Relaxed structures: Ru2CoNiSi8

Hydrostatic pressure was applied to Ru2CoNiSi8. The atoms and the lattice relaxed at each pressure.

Ru2CoNiSi8 (P2/m), unstable to distortion according to a learned potential, relaxed in PBE (VASP):
{"group": "P2/m", "cell": {"a": 6.604, "b": 3.829, "c": 7.043, "beta": 108.08}, "sites": [["Co", "1e", 0.5, 0.5, 0], ["Ni", "1a", 0, 0, 0], ["Ru", "1f", 0, 0.5, 0.5], ["Ru", "1g", 0.5, 0, 0.5], ["Si", "2m", 0.1153, 0, 0.3453], ["Si", "2m", 0.3791, 0, 0.1252], ["Si", "2n", 0.1281, 0.5, 0.8742], ["Si", "2n", 0.3872, 0.5, 0.6581]]}

Ru2CoNiSi8 (P2/m), at 1.5 GPa, relaxed in PBE (VASP):
{"group": "P2/m", "cell": {"a": 6.583, "b": 3.815, "c": 7.026, "beta": 108.09}, "sites": [["Co", "1e", 0.5, 0.5, 0], ["Ni", "1a", 0, 0, 0], ["Ru", "1f", 0, 0.5, 0.5], ["Ru", "1g", 0.5, 0, 0.5], ["Si", "2m", 0.1152, 0, 0.3449], ["Si", "2m", 0.379, 0, 0.1251], ["Si", "2n", 0.1281, 0.5, 0.8743], ["Si", "2n", 0.3873, 0.5, 0.6583]]}

Ru2CoNiSi8 (P2/m), at 3 GPa, relaxed in PBE (VASP):
{"group": "P2/m", "cell": {"a": 6.559, "b": 3.805, "c": 7.007, "beta": 108.05}, "sites": [["Co", "1e", 0.5, 0.5, 0], ["Ni", "1a", 0, 0, 0], ["Ru", "1f", 0, 0.5, 0.5], ["Ru", "1g", 0.5, 0, 0.5], ["Si", "2m", 0.115, 0, 0.3447], ["Si", "2m", 0.3789, 0, 0.125], ["Si", "2n", 0.128, 0.5, 0.8744], ["Si", "2n", 0.3875, 0.5, 0.6585]]}

Ru2CoNiSi8 (P2/m), at 6 GPa, relaxed in PBE (VASP):
{"group": "P2/m", "cell": {"a": 6.518, "b": 3.786, "c": 6.966, "beta": 107.99}, "sites": [["Co", "1e", 0.5, 0.5, 0], ["Ni", "1a", 0, 0, 0], ["Ru", "1f", 0, 0.5, 0.5], ["Ru", "1g", 0.5, 0, 0.5], ["Si", "2m", 0.1148, 0, 0.3445], ["Si", "2m", 0.3787, 0, 0.1247], ["Si", "2n", 0.128, 0.5, 0.8748], ["Si", "2n", 0.3876, 0.5, 0.6585]]}
